Crystal record: Ba2CaWS6 (I4/m)

Ba2CaWS6 was derived from Ba2CaWO6 (I4/m) by replacing O by S.

VASP relaxed the cell in PBEsol, with PBE PAW potentials (S, Ca_sv, Ba_sv_GW, W_sv), a 520 eV cutoff, Gaussian smearing of 0.1 eV. That geometry also served for the hybrid HSE06@PBE (GPAW) and r2SCAN (VASP).

Computing times, on virtual CPUs of a shared server
Method | k-points | One run
PBEsol (VASP) | 7×7×7 | not given
r2SCAN (VASP) | 7×7×7 | not given
HSE06@PBE (GPAW) | 4×4×4 | 7.8 min on 8 CPUs
One run is the wall time to compute the 10-atom cell from scratch, at fixed geometry with those k-points, plus any analysis of its bands, orbitals and charges, which differs between methods.

Spin-orbit coupling is left out of the properties listed below, though the crystal holds W. The formation energy's elemental references include the S8 molecule.

data_Ba2CaWS6
_symmetry_space_group_name_H-M 'I4/m'
_symmetry_Int_Tables_number 87
_cell_length_a 6.868
_cell_length_b 6.868
_cell_length_c 10.248
_cell_angle_alpha 90
_cell_angle_beta 90
_cell_angle_gamma 90
loop_
_atom_site_label
_atom_site_fract_x
_atom_site_fract_y
_atom_site_fract_z
S1 0 0 0.2657
S2 0.3319 0.2009 0
Ca1 0 0 0
Ba1 0 0.5 0.25
W1 0 0 0.5

Ba has 8 S at 3.13 to 3.44 Å; Ca has 6 S at 2.66 to 2.72 Å; W has 6 S at 2.36 to 2.40 Å.

Property | Method and value
Band gap (eV) | PBEsol gives 0.28, HSE06@PBE gives 1.21, r2SCAN gives 0.56
Formation energy (eV/atom) | PBEsol gives −1.436
Volume per atom (Å³) | PBEsol gives 24.17